Relaxed structures: W2RuAl5

Shear strain was applied to W2RuAl5 between [100] and [001]. The strain is the decrease of the right angle between them, in hundredths of a radian. Only the atoms relaxed in the strained cells.

W2RuAl5 (P4/mmm), +1.12% shear strain between [100] and [001], relaxed in PBEsol (VASP):
{"group": "P2/m", "cell": {"a": 3.795, "b": 3.795, "c": 8.173, "beta": 90.64}, "sites": [["Al", "1e", 0.5, 0.5, 0], ["Al", "2m", 0.4995, 0, 0.2567], ["Al", "2n", 0.0003, 0.5, 0.7433], ["Ru", "1c", 0, 0, 0.5], ["W", "1a", 0, 0, 0], ["W", "1h", 0.5, 0.5, 0.5]]}

W2RuAl5 (P4/mmm), +2.25% shear strain between [100] and [001], relaxed in PBEsol (VASP):
{"group": "P2/m", "cell": {"a": 3.795, "b": 3.795, "c": 8.174, "beta": 91.29}, "sites": [["Al", "1e", 0.5, 0.5, 0], ["Al", "2m", 0.499, 0, 0.2567], ["Al", "2n", 0.0007, 0.5, 0.7433], ["Ru", "1c", 0, 0, 0.5], ["W", "1a", 0, 0, 0], ["W", "1h", 0.5, 0.5, 0.5]]}

W2RuAl5 (P4/mmm), +3.38% shear strain between [100] and [001], relaxed in PBEsol (VASP):
{"group": "P2/m", "cell": {"a": 3.796, "b": 3.795, "c": 8.174, "beta": 91.94}, "sites": [["Al", "1e", 0.5, 0.5, 0], ["Al", "2m", 0.4984, 0, 0.2568], ["Al", "2n", 0.001, 0.5, 0.7434], ["Ru", "1c", 0, 0, 0.5], ["W", "1a", 0, 0, 0], ["W", "1h", 0.5, 0.5, 0.5]]}
